Relaxed structures: Ni3Fe

Biaxial strain was applied to Ni3Fe in the (001) plane. Positive strain is tensile. Indices refer to the conventional cell of the ordered crystal (C2/m). On the cubic axes of the simpler crystal in which Fe and Ni aren't told apart, (001) is of the type {311}. The atoms and the rest of the lattice relaxed, so that the only stress is the imposed one.

Ni3Fe (C2/m), spin-polarized, relaxed in PBE (VASP):
{"group": "C2/m", "cell": {"a": 8.302, "b": 2.499, "c": 4.349, "beta": 99.94}, "sites": [["Fe", "2a", 0, 0, 0], ["Ni", "2d", 0, 0.5, 0.5], ["Ni", "4i", 0.2497, 0, 0.7481]]}

Ni3Fe (C2/m), -0.5% biaxial strain in the (001) plane, spin-polarized, relaxed in PBE (VASP):
{"group": "C2/m", "cell": {"a": 8.26, "b": 2.487, "c": 4.366, "beta": 99.6}, "sites": [["Fe", "2a", 0, 0, 0], ["Ni", "2d", 0, 0.5, 0.5], ["Ni", "4i", 0.2496, 0, 0.748]]}

Ni3Fe (C2/m), +0.5% biaxial strain in the (001) plane, spin-polarized, relaxed in PBE (VASP):
{"group": "C2/m", "cell": {"a": 8.343, "b": 2.512, "c": 4.332, "beta": 100.3}, "sites": [["Fe", "2a", 0, 0, 0], ["Ni", "2d", 0, 0.5, 0.5], ["Ni", "4i", 0.2499, 0, 0.7483]]}

Ni3Fe (C2/m), +1% biaxial strain in the (001) plane, spin-polarized, relaxed in PBE (VASP):
{"group": "C2/m", "cell": {"a": 8.385, "b": 2.524, "c": 4.316, "beta": 100.69}, "sites": [["Fe", "2a", 0, 0, 0], ["Ni", "2d", 0, 0.5, 0.5], ["Ni", "4i", 0.2499, 0.5, 0.2516]]}

Ni3Fe (C2/m), +1% biaxial strain in the (001) plane, other dimensions held, spin-polarized, relaxed in PBE (VASP):
{"group": "C2/m", "cell": {"a": 8.385, "b": 2.524, "c": 4.35, "beta": 100.04}, "sites": [["Fe", "2a", 0, 0, 0], ["Ni", "2d", 0, 0.5, 0.5], ["Ni", "4i", 0.2498, 0, 0.7481]]}
